Relaxed structures: Na3CuI4

Hydrostatic pressure was applied to Na3CuI4. The atoms and the lattice relaxed at each pressure.

Na3CuI4 (R-3m), at 0.5 GPa, relaxed in PBE (VASP):
{"group": "R-3m", "cell": {"a": 4.393, "c": 44.106}, "sites": [["Cu", "3a", 0, 0, 0], ["I", "6c", 0, 0, 0.1228], ["I", "6c", 0, 0, 0.3676], ["Na", "3b", 0, 0, 0.5], ["Na", "6c", 0, 0, 0.2542]]}

Na3CuI4 (R-3m), at 1 GPa, relaxed in PBE (VASP):
{"group": "R-3m", "cell": {"a": 4.364, "c": 43.802}, "sites": [["Cu", "3a", 0, 0, 0], ["I", "6c", 0, 0, 0.1229], ["I", "6c", 0, 0, 0.3678], ["Na", "3b", 0, 0, 0.5], ["Na", "6c", 0, 0, 0.2541]]}

Na3CuI4 (R-3m), at 1.5 GPa, relaxed in PBE (VASP):
{"group": "R-3m", "cell": {"a": 4.335, "c": 43.494}, "sites": [["Cu", "3a", 0, 0, 0], ["I", "6c", 0, 0, 0.1229], ["I", "6c", 0, 0, 0.3679], ["Na", "3b", 0, 0, 0.5], ["Na", "6c", 0, 0, 0.254]]}

Na3CuI4 (R-3m), at 2 GPa, relaxed in PBE (VASP):
{"group": "R-3m", "cell": {"a": 4.31, "c": 43.233}, "sites": [["Cu", "3a", 0, 0, 0], ["I", "6c", 0, 0, 0.123], ["I", "6c", 0, 0, 0.3681], ["Na", "3b", 0, 0, 0.5], ["Na", "6c", 0, 0, 0.254]]}
